ScHfCu4Ga2 (P4/mmm)

ScHfCu4Ga2 was built from ScTiCu4In2 (P4/mmm) by rearranging the Ti and In atoms into a pattern of space group P4/mmm, then replacing In by Ga, then replacing Ti by Hf.

Method
GPAW relaxed the cell in PBEsol, with GPAW's PBE PAW data sets, plane waves to 550 eV, Gaussian smearing of 0.1 eV. That geometry also served for r2SCAN (VASP). A copy was also relaxed with the machine-learned potential MACE-MPA-0 and LDA (VASP).

Computing times, on virtual CPUs of a shared Intel Xeon server
Method | k-points | One run
PBEsol (GPAW) | 9×9×7 | 2.2 min on 2 CPUs
LDA (VASP) | 9×9×7 | not given
r2SCAN (VASP) | 9×9×7 | not given
rMS-RPBEl (VASP) | 9×9×7 | not given
MACE-MPA-0 | n/a | under 1 s on 1 CPU
One run is the wall time to compute the 8-atom cell from scratch, at fixed geometry with those k-points, plus any analysis of its bands, orbitals and charges, which differs between methods.

Optical values are for the mean permittivity over polarisations, from direct transitions, broadened by 0.1 eV or more, and lack excitons, local fields and phonons. They have a k-mesh of their own (14×14×10), which can leave them a few per cent off. Free electrons have Gaussian fillings of 0.2 eV here, and an assumed damping of 0.1 eV. In tests on known metals, the reflectance of orange or red light was typically 5 points off, but up to 30 in coloured ones such as copper and gold. In tests on known crystals, the index and extinction at 193 nm were typically 0.1 off, and at times 0.6.

Structure
data_ScHfCu4Ga2
_symmetry_space_group_name_H-M 'P4/mmm'
_symmetry_Int_Tables_number 123
_cell_length_a 4.486
_cell_length_b 4.486
_cell_length_c 5.948
_cell_angle_alpha 90
_cell_angle_beta 90
_cell_angle_gamma 90
loop_
_atom_site_label
_atom_site_fract_x
_atom_site_fract_y
_atom_site_fract_z
Sc1 0 0 0
Ga1 0.5 0.5 0.5
Cu1 0 0.5 0.265
Ga2 0 0 0.5
Hf1 0.5 0.5 0

Properties
Property | Method and value
Formation energy (eV/atom) | PBEsol gives −0.160, MACE-MPA-0 gives −0.161, LDA gives −0.155
Volume per atom (Å³) | PBEsol gives 14.96, MACE-MPA-0 gives 15.25, LDA gives 14.16
Reflectance at 589 nm (%) | PBEsol gives 66.6, r2SCAN gives 67.9
Refractive index at 589 nm | PBEsol gives 1.81, r2SCAN gives 2.00
Extinction coefficient at 193 nm | PBEsol gives 2.38, r2SCAN gives 2.39
Bulk modulus (GPa) | MACE-MPA-0 gives 97

It has no band gap in PBEsol, and the states at the Fermi level are mainly Hf d, Cu d and Sc d.

Stability
At 0 K, MACE-MPA-0 finds it unstable, with imaginary vibration at the zone centre (down to 38i cm⁻¹).